Relaxed structures: CdPbF6

Biaxial strain was applied to CdPbF6 in the (0001) plane. Positive strain is tensile. The atoms and the rest of the lattice relaxed, so that the only stress is the imposed one.

CdPbF6 (R-3), relaxed in OFR2 (VASP):
{"group": "R-3", "cell": {"a": 5.225, "c": 15.375}, "sites": [["Cd", "3b", 0, 0, 0.5], ["F", "18f", 0.0022, 0.3238, 0.92], ["Pb", "3a", 0, 0, 0]]}

CdPbF6 (R-3), relaxed in LDA (SIESTA):
{"group": "R-3", "cell": {"a": 5.039, "c": 15.247}, "sites": [["Cd", "3b", 0, 0, 0.5], ["F", "18f", 0.0096, 0.6882, 0.7476], ["Pb", "3a", 0, 0, 0]]}

CdPbF6 (R-3), -1.5% biaxial strain in the (0001) plane, relaxed in r2SCAN (our DFT code):
{"group": "R-3", "cell": {"a": 5.232, "c": 15.515}, "sites": [["Cd", "3b", 0, 0, 0.5], ["F", "18f", 0.0052, 0.6831, 0.0794], ["Pb", "3a", 0, 0, 0]]}

CdPbF6 (R-3), -1.5% biaxial strain in the (0001) plane, relaxed in PBEsol (our DFT code):
{"group": "R-3", "cell": {"a": 5.392, "c": 15.244}, "sites": [["Cd", "3b", 0, 0, 0.5], ["F", "18f", 0.0109, 0.3632, 0.7468], ["Pb", "3a", 0, 0, 0]]}

CdPbF6 (R-3), -1.5% biaxial strain in the (0001) plane, relaxed in OFR2 (VASP):
{"group": "R-3", "cell": {"a": 5.146, "c": 15.584}, "sites": [["Cd", "3b", 0, 0, 0.5], ["F", "18f", 0.0042, 0.344, 0.587], ["Pb", "3a", 0, 0, 0]]}

CdPbF6 (R-3), -1.5% biaxial strain in the (0001) plane, relaxed in HSE06 (our DFT code) (doubtful: it relaxed to a cell whose proportions differ from the given one's by over 8%):
{"group": "R-3", "cell": {"a": 5.663, "c": 15.054}, "sites": [["Cd", "3b", 0, 0, 0.5], ["F", "18f", 0.0138, 0.4006, 0.7463], ["Pb", "3a", 0, 0, 0]]}

CdPbF6 (R-3), -1.5% biaxial strain in the (0001) plane, relaxed in LDA (SIESTA):
{"group": "R-3", "cell": {"a": 4.963, "c": 15.542}, "sites": [["Cd", "3b", 0, 0, 0.5], ["F", "18f", 0.0076, 0.6892, 0.747], ["Pb", "3a", 0, 0, 0]]}

CdPbF6 (R-3), +1.5% biaxial strain in the (0001) plane, relaxed in r2SCAN (our DFT code):
{"group": "R-3", "cell": {"a": 5.391, "c": 15.156}, "sites": [["Cd", "3b", 0, 0, 0.5], ["F", "18f", 0.0127, 0.3624, 0.7467], ["Pb", "3a", 0, 0, 0]]}

CdPbF6 (R-3), +1.5% biaxial strain in the (0001) plane, relaxed in PBEsol (our DFT code):
{"group": "R-3", "cell": {"a": 5.557, "c": 14.917}, "sites": [["Cd", "3b", 0, 0, 0.5], ["F", "18f", 0.012, 0.634, 0.7474], ["Pb", "3a", 0, 0, 0]]}

CdPbF6 (R-3), +1.5% biaxial strain in the (0001) plane, relaxed in OFR2 (VASP):
{"group": "R-3", "cell": {"a": 5.302, "c": 15.165}, "sites": [["Cd", "3b", 0, 0, 0.5], ["F", "18f", 0.002, 0.6814, 0.0804], ["Pb", "3a", 0, 0, 0]]}

CdPbF6 (R-3), +1.5% biaxial strain in the (0001) plane, relaxed in HSE06 (our DFT code) (doubtful: it relaxed to a cell whose proportions differ from the given one's by over 8%):
{"group": "R-3", "cell": {"a": 5.835, "c": 14.778}, "sites": [["Cd", "3b", 0, 0, 0.5], ["F", "18f", 0.0147, 0.5938, 0.7469], ["Pb", "3a", 0, 0, 0]]}

CdPbF6 (R-3), +1.5% biaxial strain in the (0001) plane, relaxed in LDA (SIESTA):
{"group": "R-3", "cell": {"a": 5.114, "c": 14.949}, "sites": [["Cd", "3b", 0, 0, 0.5], ["F", "18f", 0.0088, 0.6554, 0.4148], ["Pb", "3a", 0, 0, 0]]}

CdPbF6 (R-3), +3% biaxial strain in the (0001) plane, relaxed in r2SCAN (our DFT code) (doubtful):
{"group": "R-3", "cell": {"a": 5.471, "c": 14.99}, "sites": [["Cd", "3b", 0, 0, 0.5], ["F", "18f", 0.0133, 0.6439, 0.747], ["Pb", "3a", 0, 0, 0]]}

CdPbF6 (R-3), +3% biaxial strain in the (0001) plane, relaxed in PBEsol (our DFT code):
{"group": "R-3", "cell": {"a": 5.639, "c": 14.76}, "sites": [["Cd", "3b", 0, 0, 0.5], ["F", "18f", 0.0125, 0.3859, 0.7478], ["Pb", "3a", 0, 0, 0]]}

CdPbF6 (R-3), +3% biaxial strain in the (0001) plane, relaxed in OFR2 (VASP):
{"group": "R-3", "cell": {"a": 5.381, "c": 14.97}, "sites": [["Cd", "3b", 0, 0, 0.5], ["F", "18f", 0.0071, 0.3198, 0.0807], ["Pb", "3a", 0, 0, 0]]}

CdPbF6 (R-3), +3% biaxial strain in the (0001) plane, relaxed in HSE06 (our DFT code) (doubtful: it relaxed to a cell whose proportions differ from the given one's by over 8%):
{"group": "R-3", "cell": {"a": 5.921, "c": 14.647}, "sites": [["Cd", "3b", 0, 0, 0.5], ["F", "18f", 0.0151, 0.4324, 0.7473], ["Pb", "3a", 0, 0, 0]]}

CdPbF6 (R-3), +3% biaxial strain in the (0001) plane, relaxed in LDA (SIESTA):
{"group": "R-3", "cell": {"a": 5.19, "c": 14.672}, "sites": [["Cd", "3b", 0, 0, 0.5], ["F", "18f", 0.0051, 0.6542, 0.4153], ["Pb", "3a", 0, 0, 0]]}

CdPbF6 (R-3), +3% biaxial strain in the (0001) plane, other dimensions held, relaxed in r2SCAN (our DFT code):
{"group": "R-3", "cell": {"a": 5.471, "c": 15.331}, "sites": [["Cd", "3b", 0, 0, 0.5], ["F", "18f", 0.0114, 0.6359, 0.7463], ["Pb", "3a", 0, 0, 0]]}

CdPbF6 (R-3), +3% biaxial strain in the (0001) plane, other dimensions held, relaxed in PBEsol (our DFT code):
{"group": "R-3", "cell": {"a": 5.639, "c": 15.078}, "sites": [["Cd", "3b", 0, 0, 0.5], ["F", "18f", 0.0109, 0.3924, 0.747], ["Pb", "3a", 0, 0, 0]]}

CdPbF6 (R-3), +3% biaxial strain in the (0001) plane, other dimensions held, relaxed in OFR2 (VASP):
{"group": "R-3", "cell": {"a": 5.381, "c": 15.375}, "sites": [["Cd", "3b", 0, 0, 0.5], ["F", "18f", 0.0113, 0.3606, 0.7466], ["Pb", "3a", 0, 0, 0]]}

CdPbF6 (R-3), +3% biaxial strain in the (0001) plane, other dimensions held, relaxed in HSE06 (our DFT code) (doubtful: it relaxed to a cell whose proportions differ from the given one's by over 8%):
{"group": "R-3", "cell": {"a": 5.921, "c": 14.911}, "sites": [["Cd", "3b", 0, 0, 0.5], ["F", "18f", 0.0138, 0.4407, 0.7466], ["Pb", "3a", 0, 0, 0]]}

CdPbF6 (R-3), +3% biaxial strain in the (0001) plane, other dimensions held, relaxed in LDA (SIESTA):
{"group": "R-3", "cell": {"a": 5.19, "c": 15.247}, "sites": [["Cd", "3b", 0, 0, 0.5], ["F", "18f", 0.0033, 0.3428, 0.5859], ["Pb", "3a", 0, 0, 0]]}
